Relaxed structures: Ti2MnTe6

One point defect at a time was put into a sheet of Ti2MnTe6: Ti vacancy; Mn-on-Te antisite (next to 2 Mn and 1 Ti); Te vacancy (next to 1 Mn and 2 Ti). The perfect cell has 27 atoms. Its lattice was held, and the atoms relaxed.

A sheet of Ti2MnTe6, spin-polarized, relaxed in PBEsol:
27
Lattice="8.1385 7.1697 0 -10.2227 3.6243 0 0 0 16.5064" pbc="T T F"
Te -2.68 3.215 6.535
Te -6.156 4.41 6.488
Te 3.372 4.383 6.488
Te -3.374 6.813 6.535
Te 6.154 6.786 6.535
Te 2.678 7.981 6.488
Te 0.587 1.979 6.604
Te -0.108 5.577 6.604
Te -0.803 9.175 6.604
Mn 0 0 8.253
Ti -3.399 1.21 8.256
Ti 2.704 2.388 8.251
Mn -0.695 3.598 8.253
Ti -4.094 4.808 8.256
Ti 2.009 5.986 8.251
Mn -1.389 7.196 8.253
Ti -4.788 8.406 8.256
Ti 1.315 9.584 8.251
Te -1.281 1.619 9.902
Te -1.976 5.217 9.902
Te -2.671 8.815 9.902
Te -4.762 2.813 10.018
Te -8.238 4.008 9.971
Te 1.29 3.981 9.971
Te -5.457 6.411 10.018
Te 4.071 6.384 10.018
Te 0.595 7.579 9.971

A neutral Ti vacancy in a sheet of Ti2MnTe6, 27-atom cell, spin-polarized, relaxed in PBEsol:
26
Lattice="8.1385 7.1697 0 -10.2227 3.6243 0 0 0 16.5064" pbc="T T F"
Te 2.759 7.997 6.409
Te -2.638 3.216 6.509
Te -3.38 6.812 6.517
Te 6.193 6.801 6.509
Te -6.247 4.356 6.553
Te 3.268 4.399 6.553
Te -0.12 5.579 6.622
Te -0.813 9.17 6.622
Te 0.918 2.043 6.946
Ti -3.294 1.23 8.232
Ti -4.175 4.799 8.205
Ti 5.355 4.759 8.205
Ti 2.024 6.111 8.235
Ti 1.374 9.474 8.235
Mn -0.699 3.628 8.287
Mn -1.415 7.191 8.264
Mn -2.077 10.764 8.287
Te -5.661 6.371 9.83
Te -1.248 1.625 9.931
Te -8.206 3.884 9.894
Te 1.274 4.108 9.894
Te -2.048 5.243 9.908
Te -2.728 8.763 9.908
Te -4.728 2.807 10.002
Te 4.101 6.402 10.002
Te 0.529 7.567 10.035

A neutral Te vacancy (next to 1 Mn and 2 Ti) in a sheet of Ti2MnTe6, 27-atom cell, spin-polarized, relaxed in PBEsol:
26
Lattice="8.1385 7.1697 0 -10.2227 3.6243 0 0 0 16.5064" pbc="T T F"
Te 3.39 4.468 6.409
Te 6.003 6.757 6.379
Te 2.725 7.909 6.409
Te -6.22 4.397 6.531
Te -2.674 3.26 6.597
Te -0.117 5.576 6.64
Te -3.353 6.773 6.597
Te 0.628 1.921 6.671
Te -0.787 9.245 6.671
Mn 7.838 7.112 8.137
Ti 2.758 2.661 8.151
Ti 1.466 9.351 8.151
Ti -3.322 1.187 8.259
Mn -0.653 3.584 8.275
Ti -4.282 4.771 8.315
Ti 2.029 5.99 8.298
Mn -1.356 7.224 8.275
Ti -4.726 8.455 8.259
Te -2.004 5.211 9.843
Te -1.226 1.589 9.937
Te -2.63 8.863 9.937
Te -4.788 2.763 10.043
Te 1.333 3.958 10.012
Te -5.5 6.447 10.043
Te 4.108 6.391 10.035
Te 0.626 7.617 10.012
